Relaxed structures: InGa4P2Sb3

Biaxial strain was applied to InGa4P2Sb3 in the (0001) plane. Positive strain is tensile. Indices refer to the conventional cell of the ordered crystal (R3m). The atoms and the rest of the lattice relaxed, so that the only stress is the imposed one.

InGa4P2Sb3 (R3m), -1.5% biaxial strain in the (0001) plane, relaxed in PBEsol (VASP):
{"group": "R3m", "cell": {"a": 4.134, "c": 51.815}, "sites": [["Ga", "3a", 0, 0, 0.0025], ["Ga", "3a", 0, 0, 0.2005], ["Ga", "3a", 0, 0, 0.4055], ["Ga", "3a", 0, 0, 0.7972], ["In", "3a", 0, 0, 0.5958], ["P", "3a", 0, 0, 0.2458], ["P", "3a", 0, 0, 0.4509], ["Sb", "3a", 0, 0, 0.0532], ["Sb", "3a", 0, 0, 0.6502], ["Sb", "3a", 0, 0, 0.8483]]}

InGa4P2Sb3 (R3m), -0.75% biaxial strain in the (0001) plane, relaxed in PBEsol (VASP):
{"group": "R3m", "cell": {"a": 4.166, "c": 51.623}, "sites": [["Ga", "3a", 0, 0, 0.0024], ["Ga", "3a", 0, 0, 0.2004], ["Ga", "3a", 0, 0, 0.4054], ["Ga", "3a", 0, 0, 0.7972], ["In", "3a", 0, 0, 0.5957], ["P", "3a", 0, 0, 0.2459], ["P", "3a", 0, 0, 0.451], ["Sb", "3a", 0, 0, 0.0533], ["Sb", "3a", 0, 0, 0.6503], ["Sb", "3a", 0, 0, 0.8485]]}

InGa4P2Sb3 (R3m), +0.75% biaxial strain in the (0001) plane, relaxed in PBEsol (VASP):
{"group": "R3m", "cell": {"a": 4.229, "c": 51.245}, "sites": [["Ga", "3a", 0, 0, 0.2029], ["Ga", "3a", 0, 0, 0.5949], ["Ga", "3a", 0, 0, 0.7998], ["Ga", "3a", 0, 0, 0.9979], ["In", "3a", 0, 0, 0.4045], ["P", "3a", 0, 0, 0.549], ["P", "3a", 0, 0, 0.7538], ["Sb", "3a", 0, 0, 0.1512], ["Sb", "3a", 0, 0, 0.3495], ["Sb", "3a", 0, 0, 0.9466]]}

InGa4P2Sb3 (R3m), +1.5% biaxial strain in the (0001) plane, relaxed in PBEsol (VASP):
{"group": "R3m", "cell": {"a": 4.26, "c": 51.062}, "sites": [["Ga", "3a", 0, 0, 0.002], ["Ga", "3a", 0, 0, 0.2002], ["Ga", "3a", 0, 0, 0.4049], ["Ga", "3a", 0, 0, 0.7971], ["In", "3a", 0, 0, 0.5953], ["P", "3a", 0, 0, 0.2463], ["P", "3a", 0, 0, 0.4511], ["Sb", "3a", 0, 0, 0.0535], ["Sb", "3a", 0, 0, 0.6506], ["Sb", "3a", 0, 0, 0.849]]}

InGa4P2Sb3 (R3m), +1.5% biaxial strain in the (0001) plane, other dimensions held, relaxed in PBEsol (VASP):
{"group": "R3m", "cell": {"a": 4.26, "c": 51.432}, "sites": [["Ga", "3a", 0, 0, 0.002], ["Ga", "3a", 0, 0, 0.2002], ["Ga", "3a", 0, 0, 0.405], ["Ga", "3a", 0, 0, 0.7971], ["In", "3a", 0, 0, 0.5954], ["P", "3a", 0, 0, 0.2462], ["P", "3a", 0, 0, 0.451], ["Sb", "3a", 0, 0, 0.0535], ["Sb", "3a", 0, 0, 0.6506], ["Sb", "3a", 0, 0, 0.8489]]}
